Relaxed structures: BaIn4Ge2

In BaIn4Ge2, one Ge atom in 8 was replaced by Si, As or Sn. All runs used one cell of 28 atoms, in which the atoms and the lattice relaxed.

BaIn4Ge2 (P42/mnm), relaxed in r2SCAN:
{"group": "P4_2/mnm", "cell": {"a": 9.141, "c": 4.535}, "sites": [["Ba", "2a", 0, 0, 0], ["Ge", "4f", 0.2186, 0.7814, 0.5], ["In", "8i", 0.0774, 0.3339, 0.5]]}

BaIn4Ge2 (P42/mnm), relaxed in PBEsol:
{"group": "P4_2/mnm", "cell": {"a": 9.066, "c": 4.469}, "sites": [["Ba", "2a", 0, 0, 0], ["Ge", "4f", 0.216, 0.784, 0.5], ["In", "8i", 0.0801, 0.3336, 0.5]]}

BaIn4Ge2 (P42/mnm), relaxed in HSE12:
{"group": "P4_2/mnm", "cell": {"a": 9.128, "c": 4.556}, "sites": [["Ba", "2a", 0, 0, 0], ["Ge", "4f", 0.2192, 0.7808, 0.5], ["In", "8i", 0.0776, 0.3347, 0.5]]}

BaIn4Ge2 (P42/mnm), relaxed in HSE06:
{"group": "P4_2/mnm", "cell": {"a": 9.152, "c": 4.557}, "sites": [["Ba", "2a", 0, 0, 0], ["Ge", "4f", 0.2187, 0.7813, 0.5], ["In", "8i", 0.0781, 0.3344, 0.5]]}

Si substituting for Ge in BaIn4Ge2 (P42/mnm), 1 in 8, relaxed in r2SCAN:
{"group": "Amm2", "cell": {"a": 9.035, "b": 12.889, "c": 12.948}, "sites": [["Ba", "2a", 0, 0, 0.9999], ["Ba", "2b", 0.5, 0, 0.0009], ["Ba", "4c", 0.2495, 0, 0.5001], ["Ge", "2a", 0, 0, 0.7202], ["Ge", "2b", 0.5, 0, 0.2818], ["Ge", "2b", 0.5, 0, 0.718], ["Ge", "8f", 0.2497, 0.2193, 0.0006], ["In", "4d", 0, 0.2022, 0.3708], ["In", "4d", 0, 0.205, 0.6278], ["In", "4e", 0.5, 0.2051, 0.371], ["In", "4e", 0.5, 0.2069, 0.6286], ["In", "8f", 0.2463, 0.1259, 0.2053], ["In", "8f", 0.2505, 0.1294, 0.7945], ["Si", "2a", 0, 0, 0.2811]]}

Si substituting for Ge in BaIn4Ge2 (P42/mnm), 1 in 8, relaxed in PBEsol:
{"group": "Amm2", "cell": {"a": 8.898, "b": 12.782, "c": 12.849}, "sites": [["Ba", "2a", 0, 0, 0.0003], ["Ba", "2b", 0.5, 0, 0.001], ["Ba", "4c", 0.2492, 0, 0.4996], ["Ge", "2a", 0, 0, 0.7172], ["Ge", "2b", 0.5, 0, 0.2841], ["Ge", "2b", 0.5, 0, 0.7148], ["Ge", "8f", 0.2497, 0.2163, 0.0001], ["In", "4d", 0, 0.2034, 0.3732], ["In", "4d", 0, 0.2065, 0.6265], ["In", "4e", 0.5, 0.2064, 0.373], ["In", "4e", 0.5, 0.2084, 0.627], ["In", "8f", 0.2462, 0.1249, 0.2069], ["In", "8f", 0.2504, 0.1274, 0.793], ["Si", "2a", 0, 0, 0.2838]]}

Si substituting for Ge in BaIn4Ge2 (P42/mnm), 1 in 8, relaxed in HSE12:
{"group": "Amm2", "cell": {"a": 9.082, "b": 12.876, "c": 12.915}, "sites": [["Ba", "2a", 0, 0, 0.0006], ["Ba", "2b", 0.5, 0, 0.001], ["Ba", "4c", 0.2493, 0, 0.4996], ["Ge", "2a", 0, 0, 0.7207], ["Ge", "2b", 0.5, 0, 0.2808], ["Ge", "2b", 0.5, 0, 0.7185], ["Ge", "8f", 0.2496, 0.2197, 0.0008], ["In", "4d", 0, 0.2026, 0.3704], ["In", "4d", 0, 0.2054, 0.6279], ["In", "4e", 0.5, 0.2055, 0.3707], ["In", "4e", 0.5, 0.2074, 0.6286], ["In", "8f", 0.2463, 0.1262, 0.206], ["In", "8f", 0.2503, 0.1296, 0.794], ["Si", "2a", 0, 0, 0.2804]]}

Si substituting for Ge in BaIn4Ge2 (P42/mnm), 1 in 8, relaxed in HSE06:
{"group": "Amm2", "cell": {"a": 9.083, "b": 12.909, "c": 12.949}, "sites": [["Ba", "2a", 0, 0, 0.0005], ["Ba", "2b", 0.5, 0, 0.001], ["Ba", "4c", 0.2493, 0, 0.4996], ["Ge", "2a", 0, 0, 0.72], ["Ge", "2b", 0.5, 0, 0.2814], ["Ge", "2b", 0.5, 0, 0.7179], ["Ge", "8f", 0.2496, 0.2191, 0.0007], ["In", "4d", 0, 0.2028, 0.3709], ["In", "4d", 0, 0.2055, 0.6275], ["In", "4e", 0.5, 0.2057, 0.3712], ["In", "4e", 0.5, 0.2075, 0.6283], ["In", "8f", 0.2462, 0.1259, 0.2062], ["In", "8f", 0.2504, 0.129, 0.7938], ["Si", "2a", 0, 0, 0.2811]]}

As substituting for Ge in BaIn4Ge2 (P42/mnm), 1 in 8, relaxed in r2SCAN:
{"group": "Amm2", "cell": {"a": 8.888, "b": 13.557, "c": 12.615}, "sites": [["As", "2a", 0, 0, 0.2785], ["Ba", "2a", 0, 0, 0.005], ["Ba", "2b", 0.5, 0, 0.0026], ["Ba", "4c", 0.2479, 0, 0.4949], ["Ge", "2a", 0, 0, 0.7136], ["Ge", "2b", 0.5, 0, 0.2871], ["Ge", "2b", 0.5, 0, 0.7173], ["Ge", "8f", 0.2503, 0.2055, 0.0051], ["In", "4d", 0, 0.2009, 0.6156], ["In", "4d", 0, 0.2126, 0.3657], ["In", "4e", 0.5, 0.2008, 0.6255], ["In", "4e", 0.5, 0.2083, 0.3769], ["In", "8f", 0.2485, 0.1259, 0.791], ["In", "8f", 0.2551, 0.1288, 0.2137]]}

As substituting for Ge in BaIn4Ge2 (P42/mnm), 1 in 8, relaxed in PBEsol:
{"group": "Amm2", "cell": {"a": 8.854, "b": 13.037, "c": 12.759}, "sites": [["As", "2a", 0, 0, 0.2895], ["Ba", "2a", 0, 0, 0.0043], ["Ba", "2b", 0.5, 0, 0.0016], ["Ba", "4c", 0.249, 0, 0.4981], ["Ge", "2a", 0, 0, 0.7118], ["Ge", "2b", 0.5, 0, 0.2883], ["Ge", "2b", 0.5, 0, 0.7148], ["Ge", "8f", 0.2498, 0.2116, 0.0008], ["In", "4d", 0, 0.206, 0.6238], ["In", "4d", 0, 0.2112, 0.3708], ["In", "4e", 0.5, 0.2045, 0.6245], ["In", "4e", 0.5, 0.2072, 0.3747], ["In", "8f", 0.2499, 0.1254, 0.7918], ["In", "8f", 0.2527, 0.1268, 0.2089]]}

As substituting for Ge in BaIn4Ge2 (P42/mnm), 1 in 8, relaxed in HSE12:
{"group": "Amm2", "cell": {"a": 8.907, "b": 13.542, "c": 12.613}, "sites": [["As", "2a", 0, 0, 0.2793], ["Ba", "2a", 0, 0, 0.0053], ["Ba", "2b", 0.5, 0, 0.0029], ["Ba", "4c", 0.248, 0, 0.4952], ["Ge", "2a", 0, 0, 0.7132], ["Ge", "2b", 0.5, 0, 0.2881], ["Ge", "2b", 0.5, 0, 0.7163], ["Ge", "8f", 0.2502, 0.2064, 0.0051], ["In", "4d", 0, 0.2019, 0.617], ["In", "4d", 0, 0.2128, 0.366], ["In", "4e", 0.5, 0.202, 0.6251], ["In", "4e", 0.5, 0.2088, 0.3757], ["In", "8f", 0.2491, 0.1258, 0.791], ["In", "8f", 0.2544, 0.1274, 0.2132]]}

As substituting for Ge in BaIn4Ge2 (P42/mnm), 1 in 8, relaxed in HSE06:
{"group": "Amm2", "cell": {"a": 8.976, "b": 13.35, "c": 12.773}, "sites": [["As", "2a", 0, 0, 0.2832], ["Ba", "2a", 0, 0, 0.0054], ["Ba", "2b", 0.5, 0, 0.0025], ["Ba", "4c", 0.2486, 0, 0.4963], ["Ge", "2a", 0, 0, 0.714], ["Ge", "2b", 0.5, 0, 0.2865], ["Ge", "2b", 0.5, 0, 0.7168], ["Ge", "8f", 0.2494, 0.2108, 0.0031], ["In", "4d", 0, 0.2035, 0.6218], ["In", "4d", 0, 0.2112, 0.3679], ["In", "4e", 0.5, 0.2028, 0.6248], ["In", "4e", 0.5, 0.207, 0.3745], ["In", "8f", 0.2499, 0.1269, 0.7917], ["In", "8f", 0.2537, 0.1277, 0.2105]]}

Sn substituting for Ge in BaIn4Ge2 (P42/mnm), 1 in 8, relaxed in r2SCAN:
{"group": "Amm2", "cell": {"a": 9.116, "b": 12.96, "c": 13.026}, "sites": [["Ba", "2a", 0, 0, 0.9958], ["Ba", "2b", 0.5, 0, 0.9973], ["Ba", "4c", 0.2518, 0, 0.5033], ["Ge", "2a", 0, 0, 0.7169], ["Ge", "2b", 0.5, 0, 0.2795], ["Ge", "2b", 0.5, 0, 0.7202], ["Ge", "8f", 0.2513, 0.2175, 0.997], ["In", "4d", 0, 0.2069, 0.6317], ["In", "4d", 0, 0.2122, 0.3774], ["In", "4e", 0.5, 0.2018, 0.6275], ["In", "4e", 0.5, 0.2048, 0.3757], ["In", "8f", 0.2504, 0.1268, 0.7937], ["In", "8f", 0.2593, 0.135, 0.2042], ["Sn", "2a", 0, 0, 0.2791]]}

Sn substituting for Ge in BaIn4Ge2 (P42/mnm), 1 in 8, relaxed in PBEsol:
{"group": "Amm2", "cell": {"a": 8.981, "b": 12.833, "c": 12.935}, "sites": [["Ba", "2a", 0, 0, 0.9967], ["Ba", "2b", 0.5, 0, 0.997], ["Ba", "4c", 0.2519, 0, 0.5035], ["Ge", "2a", 0, 0, 0.7136], ["Ge", "2b", 0.5, 0, 0.2847], ["Ge", "2b", 0.5, 0, 0.7176], ["Ge", "8f", 0.251, 0.2147, 0.9985], ["In", "4d", 0, 0.2091, 0.6288], ["In", "4d", 0, 0.2143, 0.3764], ["In", "4e", 0.5, 0.2033, 0.6252], ["In", "4e", 0.5, 0.2074, 0.3763], ["In", "8f", 0.25, 0.1257, 0.7926], ["In", "8f", 0.2601, 0.1318, 0.2058], ["Sn", "2a", 0, 0, 0.2823]]}

Sn substituting for Ge in BaIn4Ge2 (P42/mnm), 1 in 8, relaxed in HSE12:
{"group": "Amm2", "cell": {"a": 9.155, "b": 12.956, "c": 12.996}, "sites": [["Ba", "2a", 0, 0, 0.9958], ["Ba", "2b", 0.5, 0, 0.9969], ["Ba", "4c", 0.2517, 0, 0.5037], ["Ge", "2a", 0, 0, 0.7177], ["Ge", "2b", 0.5, 0, 0.2799], ["Ge", "2b", 0.5, 0, 0.7202], ["Ge", "8f", 0.2514, 0.2184, 0.9971], ["In", "4d", 0, 0.2076, 0.6321], ["In", "4d", 0, 0.2126, 0.3766], ["In", "4e", 0.5, 0.2028, 0.6282], ["In", "4e", 0.5, 0.2059, 0.3745], ["In", "8f", 0.2504, 0.1269, 0.7932], ["In", "8f", 0.2589, 0.134, 0.2047], ["Sn", "2a", 0, 0, 0.2793]]}

Sn substituting for Ge in BaIn4Ge2 (P42/mnm), 1 in 8, relaxed in HSE06:
{"group": "Amm2", "cell": {"a": 9.153, "b": 12.992, "c": 13.033}, "sites": [["Ba", "2a", 0, 0, 0.996], ["Ba", "2b", 0.5, 0, 0.997], ["Ba", "4c", 0.2516, 0, 0.5036], ["Ge", "2a", 0, 0, 0.7169], ["Ge", "2b", 0.5, 0, 0.2807], ["Ge", "2b", 0.5, 0, 0.7198], ["Ge", "8f", 0.2513, 0.2177, 0.9974], ["In", "4d", 0, 0.2079, 0.6313], ["In", "4d", 0, 0.2129, 0.3764], ["In", "4e", 0.5, 0.2028, 0.6276], ["In", "4e", 0.5, 0.206, 0.375], ["In", "8f", 0.2504, 0.1267, 0.7931], ["In", "8f", 0.2591, 0.1334, 0.2049], ["Sn", "2a", 0, 0, 0.2799]]}
